Crystal record: CaPtGaAl2 (I4mm)

The starting structure is a calculated one from the Open Quantum Materials Database.

Structure relaxed by r2SCAN in our DFT code. Relaxed separately: the hybrid HSE06 (our DFT code).

Computing times, on virtual CPUs of a shared AMD EPYC server
Method | k-points | One run
r2SCAN (our DFT code) | 10×10×10 | 65 s on 1 CPU
SCAN+rVV10 (VASP) | 10×10×10 | not given
MS2 (GPAW) | 10×10×10 | not given
HSE06 (our DFT code) | 8×8×8 | 68 s on 4 CPUs
One run is the wall time to compute the 5-atom cell from scratch, at fixed geometry with those k-points, plus any analysis of its bands, orbitals and charges, which differs between methods.

The plasma energy is the unscreened one, from the bands' slopes on the Fermi surface, which was sampled on a fine grid of its own, and not on the k-mesh. It is not the plasmon's energy, which is shifted by transitions between bands. Among metals that have been measured, Drude fits to optical data mostly come within 10% of such values for simple and noble metals. They are up to about 40% lower for transition metals and their compounds, and lower still for strongly correlated ones. The mean over directions is a root mean square. Spin-orbit coupling can matter with Pt: in tests on metals with 5d elements, it lowered the plasma energy by 5% typically and 17% at most. The resistivity is only the part that phonons cause in a perfect, ordered crystal, by the Boltzmann equation with harmonic phonons and no thermal expansion. In tests, half of 74 compounds measured 1.1 to 2 times r2SCAN's value, or 1.2 to 2.1 times PBEsol's, in part from their defects. A quarter measured more, carbides often several times as much, and a few about a third less than was computed. Spin-orbit coupling is left out, and can matter with Pt: in tests with Ta, W, Re, Ir and Pt, leaving it out put the resistivity 4 to 36% low. The mean over directions is the inverse of the mean conductivity, and is near a polycrystal's value. HSE06 tends to make a metal's bands too wide and its moments too large, so a GGA is often nearer to measurement.

{"space_group": "I4mm (No. 107)", "abc_angstrom": [4.167, 4.167, 11.035], "angles": [90, 90, 90], "sites": [["Al", "4b", 0, 0.5, 0.2493], ["Ca", "2a", 0, 0, 0.9993], ["Ga", "2a", 0, 0, 0.3974], ["Pt", "2a", 0, 0, 0.6251]]}

Method | Formation energy (eV/atom) | Volume per atom (Å³) | Resistivity from phonons at 300 K (mean over directions), in μΩ cm | Drude plasma energy (mean over directions), in eV
r2SCAN | −0.825 | 19.16 | 12.2 | 5.84
HSE06 | −0.814 | 19.36 | n/a | n/a

It has no band gap in r2SCAN. It has none in HSE06 either.

At 0 K, r2SCAN finds no imaginary vibration in a supercell of 135 atoms.